Computed properties of SbScO3 (P4mm)

This crystal was modelled from BiRuO3 (P4mm; itself made from BiFeO3 by substitution) by replacing Bi by Sb, then replacing Ru by Fe, then replacing Fe by Sc.

How was it computed?
We optimised the atoms and lattice with plane-wave rev-vdW-DF2 in VASP, keeping the symmetry. We then ran r2SCAN (VASP) on the result.

Computing times, on virtual CPUs of a shared server
Method | k-points | One run
rev-vdW-DF2 (VASP) | 7×7×7 | 2.2 min on 2 CPUs
r2SCAN (VASP) | 7×7×7 | 2.8 min on 2 CPUs
One run is the wall time to compute the 10-atom cell from scratch, at fixed geometry with those k-points, plus any analysis of its bands, orbitals and charges, which differs between methods.

A machine-learned potential finds that this structure, once disturbed, distorts and gains at least 173 meV per atom.

Where are the atoms?
{"space_group": "P4mm (No. 99)", "abc_angstrom": [3.761, 3.761, 4.94], "angles": [90, 90, 90], "sites": [["O", "1a", 0, 0, 0.8722], ["O", "2c", 0, 0.5, 0.3111], ["Sc", "1a", 0, 0, 0.4846], ["Sb", "1b", 0.5, 0.5, 0.063]]}

Sc has 5 O at 1.91 to 2.07 Å; Sb has 4 O at 2.24 Å.

What does the calculation predict?
Band gap (eV): rev-vdW-DF2 gives 0.62, r2SCAN gives 0.84
Formation energy (eV/atom): rev-vdW-DF2 gives −2.418
Volume per atom (Å³): rev-vdW-DF2 gives 13.97
Harmonic-mean electron mass (m_e): rev-vdW-DF2 gives 0.311, r2SCAN gives 0.312
Harmonic-mean hole mass (m_e): rev-vdW-DF2 gives 0.57, r2SCAN gives 0.57

In rev-vdW-DF2 the valence edge is mainly O p and Sb s; the conduction edge is mainly Sb p.